Relaxed structures: ScAuSn

Films of ScAuSn with (10-10) faces were cut to different thicknesses. Each has the bulk's composition, and bare surfaces. Indices refer to the conventional cell of the ordered crystal (P63mc). The in-plane lattice was held at the bulk's, and all atoms relaxed.

ScAuSn (P63mc), relaxed in r2SCAN:
{"group": "P6_3mc", "cell": {"a": 4.544, "c": 7.206}, "sites": [["Au", "2b", "1/3", "2/3", 0.1637], ["Sc", "2a", 0, 0, 0.0068], ["Sn", "2b", "1/3", "2/3", 0.7763]]}

ScAuSn (P63mc), relaxed in PBEsol:
{"group": "P6_3mc", "cell": {"a": 4.526, "c": 7.057}, "sites": [["Au", "2b", "1/3", "2/3", 0.1683], ["Sc", "2a", 0, 0, 0.0042], ["Sn", "2b", "1/3", "2/3", 0.7744]]}

ScAuSn (P63mc), relaxed in r2SCAN+D3(BJ)-ATM:
{"group": "P6_3mc", "cell": {"a": 4.53, "c": 7.157}, "sites": [["Au", "2b", "1/3", "2/3", 0.1651], ["Sc", "2a", 0, 0, 0.0056], ["Sn", "2b", "1/3", "2/3", 0.7761]]}

The (10-10) surface of ScAuSn (P63mc), 3.9 Å film, relaxed in r2SCAN:
6
Lattice="4.5435 0 0 0 7.2062 0 0 0 15.6131" pbc="T T F"
Sn 0 5.18 6.378
Au 0 2.413 6.696
Sc 2.272 7.202 7.633
Sc 2.272 3.599 7.98
Au 0 6.016 8.917
Sn 0 1.577 9.236

The (10-10) surface of ScAuSn (P63mc), 3.9 Å film, relaxed in PBEsol:
6
Lattice="4.526 0 0 0 7.0569 0 0 0 15.6131" pbc="T T F"
Sn 0 5.056 6.293
Au 0 2.309 6.769
Sc 2.263 0.068 7.647
Sc 2.263 3.596 7.966
Au 0 5.837 8.844
Sn 0 1.527 9.321

The (10-10) surface of ScAuSn (P63mc), 3.9 Å film, relaxed in r2SCAN+D3(BJ)-ATM:
6
Lattice="4.5297 0 0 0 7.157 0 0 0 15.6131" pbc="T T F"
Sn 0 5.148 6.364
Au 0 2.382 6.701
Sc 2.265 0.008 7.626
Sc 2.265 3.586 7.987
Au 0 5.96 8.912
Sn 0 1.57 9.249

The (10-10) surface of ScAuSn (P63mc), 7.8 Å film, relaxed in r2SCAN:
12
Lattice="4.5435 0 0 0 7.2062 0 0 0 19.5327" pbc="T T F"
Sn 0 5.439 6.386
Au 0 2.733 6.588
Sc 2.272 6.934 7.832
Sc 2.272 3.745 7.857
Sn 0 1.395 8.943
Au 0 5.742 9.203
Au 2.272 2.139 10.33
Sn 2.272 4.998 10.59
Sc 0 0.142 11.676
Sc 0 3.331 11.701
Au 2.272 6.336 12.944
Sn 2.272 1.836 13.146

The (10-10) surface of ScAuSn (P63mc), 7.8 Å film, relaxed in PBEsol:
12
Lattice="4.526 0 0 0 7.0569 0 0 0 19.5327" pbc="T T F"
Sn 0 5.334 6.377
Au 0 2.624 6.589
Sc 2.263 3.639 7.841
Sc 2.263 6.851 7.832
Sn 0 1.396 8.991
Au 0 5.607 9.166
Au 2.263 2.078 10.367
Sn 2.263 4.924 10.542
Sc 0 0.11 11.692
Sc 0 3.322 11.701
Au 2.263 6.152 12.944
Sn 2.263 1.806 13.156

The (10-10) surface of ScAuSn (P63mc), 7.8 Å film, relaxed in r2SCAN+D3(BJ)-ATM:
12
Lattice="4.5297 0 0 0 7.157 0 0 0 19.5327" pbc="T T F"
Sn 0 5.402 6.381
Au 0 2.693 6.586
Sc 2.265 6.905 7.821
Sc 2.265 3.714 7.855
Sn 0 1.393 8.957
Au 0 5.703 9.192
Au 2.265 2.125 10.341
Sn 2.265 4.972 10.576
Sc 0 0.136 11.678
Sc 0 3.327 11.712
Au 2.265 6.272 12.947
Sn 2.265 1.823 13.151

The (10-10) surface of ScAuSn (P63mc), 11.8 Å film, relaxed in r2SCAN:
18
Lattice="4.5435 0 0 0 7.2062 0 0 0 23.4524" pbc="T T F"
Sn 0 5.444 6.332
Au 0 2.71 6.658
Sc 2.272 3.805 7.825
Sc 2.272 7.023 7.757
Sn 0 1.423 9.051
Au 0 5.818 9.135
Au 2.272 2.353 10.316
Sn 2.272 5.161 10.515
Sc 0 3.445 11.663
Sc 0 7.048 11.79
Sn 2.272 1.558 12.937
Au 2.272 5.956 13.137
Au 0 2.214 14.317
Sn 0 5.027 14.401
Sc 2.272 0.202 15.627
Sc 2.272 3.42 15.695
Au 0 6.313 16.795
Sn 0 1.841 17.121

The (10-10) surface of ScAuSn (P63mc), 11.8 Å film, relaxed in PBEsol:
18
Lattice="4.526 0 0 0 7.0569 0 0 0 23.4524" pbc="T T F"
Sn 0 5.341 6.333
Au 0 2.608 6.663
Sc 2.263 3.7 7.834
Sc 2.263 6.938 7.769
Sn 0 1.405 9.084
Au 0 5.659 9.111
Au 2.263 2.277 10.338
Sn 2.263 5.081 10.498
Sc 0 3.402 11.673
Sc 0 6.93 11.78
Sn 2.263 1.552 12.954
Au 2.263 5.805 13.115
Au 0 2.13 14.342
Sn 0 4.934 14.368
Sc 2.263 0.171 15.619
Sc 2.263 3.409 15.684
Au 0 6.137 16.789
Sn 0 1.813 17.12

The (10-10) surface of ScAuSn (P63mc), 11.8 Å film, relaxed in r2SCAN+D3(BJ)-ATM:
18
Lattice="4.5297 0 0 0 7.157 0 0 0 23.4524" pbc="T T F"
Sn 0 5.407 6.332
Au 0 2.671 6.661
Sc 2.265 3.771 7.832
Sc 2.265 6.994 7.756
Sn 0 1.416 9.065
Au 0 5.77 9.13
Au 2.265 2.331 10.326
Sn 2.265 5.132 10.511
Sc 0 3.434 11.668
Sc 0 7.012 11.784
Sn 2.265 1.554 12.941
Au 2.265 5.909 13.126
Au 0 2.191 14.322
Sn 0 4.995 14.387
Sc 2.265 0.193 15.62
Sc 2.265 3.416 15.697
Au 0 6.25 16.792
Sn 0 1.829 17.12

The (10-10) surface of ScAuSn (P63mc), 15.7 Å film, relaxed in r2SCAN:
24
Lattice="4.5435 0 0 0 7.2062 0 0 0 27.372" pbc="T T F"
Sn 0 5.447 6.316
Au 0 2.716 6.649
Sc 2.272 7.042 7.727
Sc 2.272 3.803 7.825
Sn 0 1.449 9.049
Au 0 5.839 9.115
Au 2.272 2.36 10.354
Sn 2.272 5.18 10.489
Sc 0 3.479 11.658
Sc 0 7.104 11.741
Sn 2.272 1.564 13.004
Au 2.272 5.993 13.091
Au 0 2.39 14.281
Sn 0 5.167 14.368
Sc 2.272 3.501 15.631
Sc 2.272 7.082 15.714
Sn 0 1.577 16.883
Au 0 5.963 17.018
Au 2.272 2.236 18.257
Sn 2.272 5.052 18.323
Sc 0 0.2 19.547
Sc 0 3.439 19.645
Au 2.272 6.319 20.723
Sn 2.272 1.844 21.056

The (10-10) surface of ScAuSn (P63mc), 15.7 Å film, relaxed in PBEsol:
24
Lattice="4.526 0 0 0 7.0569 0 0 0 27.372" pbc="T T F"
Sn 0 5.346 6.332
Au 0 2.612 6.662
Sc 2.263 6.955 7.748
Sc 2.263 3.704 7.834
Sn 0 1.432 9.089
Au 0 5.685 9.105
Au 2.263 2.286 10.376
Sn 2.263 5.094 10.482
Sc 0 3.436 11.679
Sc 0 6.973 11.747
Sn 2.263 1.546 13.009
Au 2.263 5.831 13.083
Au 0 2.303 14.289
Sn 0 5.075 14.363
Sc 2.263 3.444 15.625
Sc 2.263 6.965 15.693
Sn 0 1.566 16.89
Au 0 5.814 16.996
Au 2.263 2.156 18.267
Sn 2.263 4.961 18.283
Sc 0 0.176 19.538
Sc 0 3.427 19.624
Au 2.263 6.14 20.71
Sn 2.263 1.817 21.04

The (10-10) surface of ScAuSn (P63mc), 15.7 Å film, relaxed in r2SCAN+D3(BJ)-ATM:
24
Lattice="4.5297 0 0 0 7.157 0 0 0 27.372" pbc="T T F"
Sn 0 5.41 6.325
Au 0 2.676 6.658
Sc 2.265 7.014 7.73
Sc 2.265 3.771 7.836
Sn 0 1.441 9.068
Au 0 5.792 9.118
Au 2.265 2.338 10.367
Sn 2.265 5.15 10.491
Sc 0 3.468 11.669
Sc 0 7.064 11.745
Sn 2.265 1.556 13.007
Au 2.265 5.941 13.088
Au 0 2.363 14.284
Sn 0 5.135 14.365
Sc 2.265 3.485 15.627
Sc 2.265 7.047 15.703
Sn 0 1.571 16.881
Au 0 5.916 17.005
Au 2.265 2.214 18.254
Sn 2.265 5.02 18.304
Sc 0 0.192 19.536
Sc 0 3.436 19.642
Au 2.265 6.255 20.714
Sn 2.265 1.832 21.047
